Relaxed structures: PtPd4Bi

In PtPd4Bi, one Bi atom in 6 was replaced by Sn or Pb. All runs used one cell of 36 atoms, in which the atoms and the lattice relaxed.

PtPd4Bi (C2/m), relaxed in PBEsol:
{"group": "C2/m", "cell": {"a": 4.9, "b": 8.534, "c": 4.857, "beta": 108.29}, "sites": [["Bi", "2d", 0, 0.5, 0.5], ["Pd", "4g", 0, 0.3285, 0], ["Pd", "4h", 0, 0.1647, 0.5], ["Pt", "2a", 0, 0, 0]]}

Sn substituting for Bi in PtPd4Bi (C2/m), 1 in 6, relaxed in r2SCAN:
{"group": "C2/m", "cell": {"a": 14.894, "b": 8.564, "c": 9.782, "beta": 109.69}, "sites": [["Bi", "2a", 0, 0, 0], ["Bi", "4i", 0.1665, 0.5, 0.6659], ["Bi", "4i", 0.1673, 0.5, 0.167], ["Pd", "4g", 0, 0.3338, 0], ["Pd", "4h", 0, 0.3326, 0.5], ["Pd", "8j", 0.0004, 0.169, 0.2533], ["Pd", "8j", 0.1637, 0.163, 0.6648], ["Pd", "8j", 0.1659, 0.3285, 0.916], ["Pd", "8j", 0.1676, 0.1649, 0.1685], ["Pd", "8j", 0.1677, 0.3298, 0.4175], ["Pt", "4i", 0.0007, 0.5, 0.2507], ["Pt", "4i", 0.1631, 0, 0.418], ["Pt", "4i", 0.1666, 0, 0.9173], ["Sn", "2c", 0, 0, 0.5]]}

Sn substituting for Bi in PtPd4Bi (C2/m), 1 in 6, relaxed in PBEsol:
{"group": "C2/m", "cell": {"a": 14.811, "b": 8.512, "c": 9.697, "beta": 110.02}, "sites": [["Bi", "2a", 0, 0, 0], ["Bi", "4i", 0.1665, 0.5, 0.666], ["Bi", "4i", 0.1673, 0.5, 0.1669], ["Pd", "4g", 0, 0.3338, 0], ["Pd", "4h", 0, 0.333, 0.5], ["Pd", "8j", 0.0004, 0.1695, 0.2532], ["Pd", "8j", 0.1638, 0.163, 0.6649], ["Pd", "8j", 0.166, 0.3281, 0.916], ["Pd", "8j", 0.1676, 0.1649, 0.1685], ["Pd", "8j", 0.1677, 0.3293, 0.4174], ["Pt", "4i", 0.0007, 0.5, 0.2506], ["Pt", "4i", 0.1635, 0, 0.4179], ["Pt", "4i", 0.1666, 0, 0.9174], ["Sn", "2c", 0, 0, 0.5]]}

Pb substituting for Bi in PtPd4Bi (C2/m), 1 in 6, relaxed in r2SCAN:
{"group": "C2/m", "cell": {"a": 14.942, "b": 8.591, "c": 9.787, "beta": 109.85}, "sites": [["Bi", "2a", 0, 0, 0], ["Bi", "4i", 0.1667, 0.5, 0.6661], ["Bi", "4i", 0.167, 0.5, 0.1667], ["Pb", "2c", 0, 0, 0.5], ["Pd", "4g", 0, 0.3349, 0], ["Pd", "4h", 0, 0.3349, 0.5], ["Pd", "8j", 0.0003, 0.1706, 0.2508], ["Pd", "8j", 0.166, 0.1644, 0.666], ["Pd", "8j", 0.1663, 0.3289, 0.9163], ["Pd", "8j", 0.1669, 0.329, 0.4166], ["Pd", "8j", 0.167, 0.1647, 0.1667], ["Pt", "4i", 0.0004, 0.5, 0.2501], ["Pt", "4i", 0.1662, 0, 0.4168], ["Pt", "4i", 0.1665, 0, 0.9163]]}

Pb substituting for Bi in PtPd4Bi (C2/m), 1 in 6, relaxed in PBEsol:
{"group": "C2/m", "cell": {"a": 14.853, "b": 8.535, "c": 9.702, "beta": 110.14}, "sites": [["Bi", "2a", 0, 0, 0], ["Bi", "4i", 0.1667, 0.5, 0.6662], ["Bi", "4i", 0.167, 0.5, 0.1667], ["Pb", "2c", 0, 0, 0.5], ["Pd", "4g", 0, 0.3348, 0], ["Pd", "4h", 0, 0.335, 0.5], ["Pd", "8j", 0.0003, 0.1711, 0.2509], ["Pd", "8j", 0.166, 0.1643, 0.6661], ["Pd", "8j", 0.1663, 0.3284, 0.9163], ["Pd", "8j", 0.167, 0.3287, 0.4167], ["Pd", "8j", 0.167, 0.1647, 0.1669], ["Pt", "4i", 0.0004, 0.5, 0.2501], ["Pt", "4i", 0.1661, 0, 0.4169], ["Pt", "4i", 0.1665, 0, 0.9165]]}
